Relaxed structures: SnSb

In SnSb, every Sn atom was replaced by Ge or In. Each began in the structure of SnSb, and the atoms and the lattice relaxed within its symmetry.

SnSb (Pmna), relaxed in r2SCAN (our DFT code):
{"group": "Pmna", "cell": {"a": 5.887, "b": 24.386, "c": 3.166}, "sites": [["Sb", "4h", 0, 0.3095, 0.1135], ["Sb", "4h", 0, 0.4363, 0.9052], ["Sn", "4h", 0, 0.0612, 0.1154], ["Sn", "4h", 0, 0.1848, 0.9113]]}

SnSb (Pmna), relaxed in PBEsol (our DFT code):
{"group": "Pmna", "cell": {"a": 5.792, "b": 24.245, "c": 3.146}, "sites": [["Sb", "4h", 0, 0.3102, 0.0992], ["Sb", "4h", 0, 0.436, 0.9144], ["Sn", "4h", 0, 0.0614, 0.1004], ["Sn", "4h", 0, 0.1852, 0.9264]]}

SnSb (Pmna), relaxed in N12 (VASP):
{"group": "Pmna", "cell": {"a": 5.762, "b": 24.021, "c": 3.13}, "sites": [["Sb", "4h", 0, 0.3108, 0.101], ["Sb", "4h", 0, 0.436, 0.9104], ["Sn", "4h", 0, 0.0617, 0.1033], ["Sn", "4h", 0, 0.1857, 0.9194]]}

SnSb (Pmna), relaxed in HSE06 (our DFT code):
{"group": "Pmna", "cell": {"a": 5.845, "b": 24.289, "c": 3.157}, "sites": [["Sb", "4h", 0, 0.3104, 0.1079], ["Sb", "4h", 0, 0.4359, 0.9089], ["Sn", "4h", 0, 0.0615, 0.1119], ["Sn", "4h", 0, 0.1854, 0.9141]]}

GeSb (Pmna), unstable to distortion according to a learned potential, relaxed in r2SCAN (our DFT code):
{"group": "Pmna", "cell": {"a": 5.589, "b": 21.945, "c": 3.161}, "sites": [["Ge", "4h", 0, 0.053, 0.2459], ["Ge", "4h", 0, 0.1553, 0.7796], ["Sb", "4h", 0, 0.2829, 0.0944], ["Sb", "4h", 0, 0.4278, 0.9203]]}

GeSb (Pmna), unstable to distortion according to a learned potential, relaxed in PBEsol (our DFT code):
{"group": "Pmna", "cell": {"a": 5.552, "b": 21.759, "c": 3.12}, "sites": [["Ge", "4h", 0, 0.0533, 0.2481], ["Ge", "4h", 0, 0.1572, 0.7681], ["Sb", "4h", 0, 0.2839, 0.0873], ["Sb", "4h", 0, 0.4282, 0.9301]]}

GeSb (Pmna), unstable to distortion according to a learned potential, relaxed in N12 (VASP):
{"group": "Pmna", "cell": {"a": 5.506, "b": 21.57, "c": 3.084}, "sites": [["Ge", "4h", 0, 0.0538, 0.2415], ["Ge", "4h", 0, 0.1584, 0.7451], ["Sb", "4h", 0, 0.2842, 0.0852], ["Sb", "4h", 0, 0.4285, 0.9292]]}

GeSb (Pmna), unstable to distortion according to a learned potential, relaxed in HSE06 (our DFT code):
{"group": "Pmna", "cell": {"a": 5.564, "b": 21.937, "c": 3.132}, "sites": [["Ge", "4h", 0, 0.0536, 0.244], ["Ge", "4h", 0, 0.1575, 0.7776], ["Sb", "4h", 0, 0.2842, 0.093], ["Sb", "4h", 0, 0.4282, 0.9226]]}

InSb (Pmna), unstable to distortion according to a learned potential, relaxed in r2SCAN (our DFT code):
{"group": "Pmna", "cell": {"a": 5.811, "b": 24.548, "c": 3.159}, "sites": [["In", "4h", 0, 0.0631, 0.011], ["In", "4h", 0, 0.1859, 0.9984], ["Sb", "4h", 0, 0.3113, 0.1199], ["Sb", "4h", 0, 0.4364, 0.9042]]}

InSb (Pmna), unstable to distortion according to a learned potential, relaxed in PBEsol (our DFT code):
{"group": "Pmna", "cell": {"a": 5.732, "b": 24.306, "c": 3.133}, "sites": [["In", "4h", 0, 0.063, 0.0115], ["In", "4h", 0, 0.1855, 0.9909], ["Sb", "4h", 0, 0.3112, 0.1057], ["Sb", "4h", 0, 0.4362, 0.9117]]}

InSb (Pmna), unstable to distortion according to a learned potential, relaxed in N12 (VASP):
{"group": "Pmna", "cell": {"a": 5.694, "b": 24.183, "c": 3.125}, "sites": [["In", "4h", 0, 0.0632, 0.0143], ["In", "4h", 0, 0.1864, 0.981], ["Sb", "4h", 0, 0.3124, 0.0998], ["Sb", "4h", 0, 0.4362, 0.9101]]}

InSb (Pmna), unstable to distortion according to a learned potential, relaxed in HSE06 (our DFT code):
{"group": "Pmna", "cell": {"a": 5.79, "b": 24.531, "c": 3.154}, "sites": [["In", "4h", 0, 0.0638, 0.0122], ["In", "4h", 0, 0.1871, 0.9903], ["Sb", "4h", 0, 0.3133, 0.1103], ["Sb", "4h", 0, 0.4359, 0.9062]]}

GeSb (Pmna), held on the lattice of SnSb, relaxed in r2SCAN (our DFT code):
{"group": "Pmna", "cell": {"a": 5.887, "b": 24.386, "c": 3.166}, "sites": [["Ge", "4h", 0, 0.047, 0.2228], ["Ge", "4h", 0, 0.1432, 0.8011], ["Sb", "4h", 0, 0.2511, 0.1483], ["Sb", "4h", 0, 0.4421, 0.9178]]}

GeSb (Pmna), held on the lattice of SnSb, relaxed in PBEsol (our DFT code):
{"group": "Pmna", "cell": {"a": 5.792, "b": 24.244, "c": 3.146}, "sites": [["Ge", "4h", 0, 0.0483, 0.2268], ["Ge", "4h", 0, 0.145, 0.7884], ["Sb", "4h", 0, 0.2537, 0.1284], ["Sb", "4h", 0, 0.4404, 0.9229]]}

GeSb (Pmna), held on the lattice of SnSb, relaxed in N12 (VASP):
{"group": "Pmna", "cell": {"a": 5.762, "b": 24.017, "c": 3.13}, "sites": [["Ge", "4h", 0, 0.0482, 0.2286], ["Ge", "4h", 0, 0.1451, 0.783], ["Sb", "4h", 0, 0.2533, 0.1131], ["Sb", "4h", 0, 0.4413, 0.93]]}

GeSb (Pmna), held on the lattice of SnSb, relaxed in HSE06 (our DFT code):
{"group": "Pmna", "cell": {"a": 5.842, "b": 24.295, "c": 3.158}, "sites": [["Ge", "4h", 0, 0.0476, 0.2231], ["Ge", "4h", 0, 0.1453, 0.8041], ["Sb", "4h", 0, 0.2533, 0.1261], ["Sb", "4h", 0, 0.4426, 0.9243]]}
